Computed properties of AuBiTe4 (P2/m)

The starting structure is that of AuTe2 (Pc), with half of the Au replaced by Bi in one ordered arrangement.

Method
The geometry is from PBEsol (GPAW, 550 eV cutoff) under symmetry constraints. Values from the machine-learned potential PET-MAD-S 1.6 follow a separate relaxation.

Computing times, on virtual CPUs of a shared server
Method | k-points | One run
PBEsol (GPAW) | 7×9×5 | 1.7 min on 6 CPUs
PET-MAD-S 1.6 | n/a | under 1 s on 1 CPU
One run is the wall time to compute the 6-atom cell from scratch, at fixed geometry with those k-points, plus any analysis of its bands, orbitals and charges, which differs between methods.

The density of states is a broadened average over interpolated bands, and can be 20% or more from the value at the Fermi level itself.

Structure
Monoclinic, P2/m (No. 10), with a = 5.837 Å, b = 4.188 Å, c = 7.352 Å, β = 91.6°
Te 2n (0.644, 1/2, 0.347), 2m (0.252, 0, 0.132)
Au 1b (0, 1/2, 0)
Bi 1c (0, 0, 1/2)

Stability
At 0 K, PBEsol in the program VASP finds no imaginary vibration at the zone centre.

Properties
Formation energy (eV/atom): PBEsol gives −0.086, PET-MAD-S 1.6 gives −0.141
Volume per atom (Å³): PBEsol gives 29.95, PET-MAD-S 1.6 gives 32.76
Bulk modulus (GPa): PET-MAD-S 1.6 gives 27
Density of states at E_F (states/eV per atom): PBEsol gives 0.39
Highest phonon at Γ (cm⁻¹): PET-MAD-S 1.6 gives 165

It has no band gap in PBEsol, and the states at the Fermi level are mainly Te p.